Relaxed structures: Hf2Nb5N7

In Hf2Nb5N7, every Nb atom was replaced by Ru, Ta or W. Each began in the structure of Hf2Nb5N7, and the atoms and the lattice relaxed within its symmetry.

Hf2W5N7 (C2/m), held on the lattice of Hf2Nb5N7, relaxed in PBE:
{"group": "C2/m", "cell": {"a": 10.569, "b": 3.133, "c": 9.464, "beta": 96.79}, "sites": [["Hf", "4i", 0.1858, 0, 0.8617], ["N", "2c", 0, 0, 0.5], ["N", "4i", 0.0495, 0.5, 0.7631], ["N", "4i", 0.1512, 0, 0.0907], ["N", "4i", 0.2392, 0.5, 0.3518], ["W", "2b", 0, 0.5, 0], ["W", "4i", 0.0914, 0, 0.3058], ["W", "4i", 0.1385, 0.5, 0.5403]]}
